Trigonal RaSrSeTe from first principles

RaSrSeTe was derived from BaSrSeTe (R3m) by replacing Ba by Ra.

Our DFT code relaxed the cell in HSE06, with our DFT code's soft PAW datasets, plane waves to 540 eV, Gaussian smearing of 0.02 eV. A copy was also relaxed with r2SCAN (our DFT code), the machine-learned potential PET-MAD-S 1.6 and SCAN+rVV10 (VASP).

Computing times, on virtual CPUs of a shared AMD EPYC server
Method | k-points | One run
HSE06 (our DFT code) | 7×7×7 | 54 s on 8 CPUs
HSE06 (VASP) | 4×4×4 | not given
r2SCAN (our DFT code) | 7×7×7 | 74 s on 1 CPU
SCAN+rVV10 (VASP) | 7×7×7 | not given
SCAN (VASP) | 7×7×7 | not given
HISS (our DFT code) | 4×4×4 | 60 s on 2 CPUs
PET-MAD-S 1.6 | n/a | under 1 s on 1 CPU
One run is the wall time to compute the 4-atom cell from scratch, at fixed geometry with those k-points, plus any analysis of its bands, orbitals and charges, which differs between methods. Semilocal runs correct the energies, forces and stresses of HSE06 (VASP) for a coarse k-mesh, and a single run's time leaves them out.

Spin-orbit coupling is left out of the properties listed below, though the crystal holds Ra and Te. SCAN+rVV10 is the meta-GGA SCAN with nonlocal correlation for dispersion forces. SCAN+rVV10 typically makes a semiconductor's gap 0.8 eV too narrow.

Property | HSE06 | r2SCAN | PET-MAD-S 1.6 | SCAN+rVV10
Band gap (eV) | 2.58 | 2.22 | n/a | 2.12
Formation energy (eV/atom) | −2.033 | −2.135 | −2.113 | −2.071
Volume per atom (Å³) | 38.58 | 38.83 | 38.66 | 38.23
Bulk modulus (GPa) | n/a | n/a | 34 | n/a
Harmonic-mean electron mass (m_e) | n/a | 0.403 | n/a | 0.394
Harmonic-mean hole mass (m_e) | n/a | 0.50 | n/a | 0.48

In HSE06 the gap is indirect; the valence edge is mainly Te p; the conduction edge is mainly Ra d and Sr d.

At 0 K, PBEsol in the program VASP finds no imaginary vibration at the zone centre.

The crystal is trigonal (R3m). Its primitive cell in JSON:
{"lattice_angstrom": [[2.383, 4.1275, 0.0], [-2.383, 4.1275, 0.0], [0.0, -2.7517, 7.8451]], "species": ["Se", "Sr", "Te", "Ra"], "fractional": [[0.2489, 0.2489, 0.7468], [0.5095, 0.5095, 0.5284], [0.7618, 0.7618, 0.2854], [0.0, 0.0, 0.9999]]}

Ra has 3 Se at 3.39 and 3 Te at 3.55 Å; Sr has 3 Se at 3.24 and 3 Te at 3.35 Å.